Monoclinic Ca4Fe9O17 from first principles

The starting structure is Materials Project mp-28009.

VASP relaxed the atoms and the lattice in PBE+U, with PBE PAW potentials (O, Ca_pv, Fe_pv), a 520 eV cutoff, Gaussian smearing of 0.05 eV, U = 5.3 eV on Fe d and 4×4×2 k-points along the computed cell's own vectors. r2SCAN was run once at that geometry, with no U, from the same starting spins. The spins are collinear and spin–orbit coupling is left out, so no moment has an orbital part. An atom's moment is the part within a sphere round it, so the atoms' moments needn't add up to the cell's. In a test, such moments on V to Ni lay typically 0.2 to 0.4 μB from measured ordered moments. In a test, a search of spin orders like the one below ended with antiparallel spins for three in four known antiferromagnets, and with parallel ones for seven in eight ferromagnets.

Computing times, on virtual CPUs of a shared server
Method | k-points | Work | Runs | Total CPU time
PBE+U (VASP) | 4×4×2 | 1 cell of 30 atoms, relaxed | 18 | 29 h
r2SCAN (VASP) | 4×4×2 | 1 cell of 30 atoms, fixed geometry | 1 | 3.2 h
A total includes any relaxation, mostly from another method's geometry, and further runs for band edges, spin states, other properties or references, whose cells and meshes can differ.

The PBE+U formation energy is against the pure elements, each relaxed by the same method but with no U on Fe. It includes the fitted corrections of Wang et al. (2021) that the Materials Project uses: −0.687 eV for each O and −2.256 eV for each Fe. In a test on known compounds, such values lay typically 0.05 eV per atom from measured enthalpies, and over 0.18 in one case of ten. It doesn't show whether the crystal is stable against other compounds.

Net spin moment of the 30-atom cell: PBE+U gives 14.00 μB, r2SCAN gives 14.00 μB
Formation energy: PBE+U gives −2.152 eV/atom
Volume: PBE+U gives 12.17 Å³ per atom

In PBE+U the state given has antiparallel spins that don't cancel, and a gap at the computed k-points. Its spins started with sizes of 5 μB on Fe. The crystal was first relaxed from a start with parallel spins, and two other patterns of signs were then tried at that geometry. The lower lay 23 meV per atom of Fe below the first state, so it was relaxed in its turn and is the one given. The first had parallel spins, with a net moment of 44.00 μB for this cell. An order that wasn't tried may lie lower. The relaxation kept the symmetry of the atoms and their starting spins. Any distortions of under 0.02 Å were then averaged out.

The crystal is monoclinic, C2 (No. 5), with a = 10.546 Å, b = 6.074 Å, c = 11.530 Å, β = 98.7°. These and the sites are of the conventional cell, and the computed one has 30 atoms.

Element | Site | Position | Spin moment in PBE+U (μB) | Spin moment in r2SCAN (μB)
O | 4c | 0.1644, 0.0030, 0.0214 | 0.01 | 0.04
O | 4c | 0.0081, 0.1537, 0.1777 | −0.20 | −0.25
O | 4c | 0.2138, 0.6402, 0.1771 | −0.09 | −0.07
O | 4c | 0.3664, 0.2058, 0.1762 | −0.09 | −0.07
O | 2a | 0, 0.4873, 0 | 0.00 | 0.03
O | 4c | 0.1537, 0.2511, 0.4052 | 0.27 | 0.33
O | 4c | 0.3528, 0.2566, 0.5949 | 0.27 | 0.33
O | 4c | 0.0985, 0.0016, 0.5991 | 0.14 | 0.12
O | 4c | 0.0993, 0.4955, 0.5941 | 0.29 | 0.34
Ca | 4c | 0.0400, 0.5001, 0.2476 | −0.01 | −0.01
Ca | 4c | 0.2058, 0.0002, 0.2391 | −0.01 | −0.01
Fe | 4c | 0.1682, 0.6659, 0.0004 | 3.98 | 3.88
Fe | 2a | 0, 0.1630, 0 | −4.22 | −4.00
Fe | 4c | 0.3708, 0.4992, 0.2270 | −4.19 | −3.95
Fe | 4c | 0.2514, 0.0035, 0.5073 | 4.28 | 4.08
Fe | 2b | 0, 0.7483, 1/2 | 4.28 | 4.08
Fe | 2b | 0, 0.2515, 1/2 | 4.28 | 4.08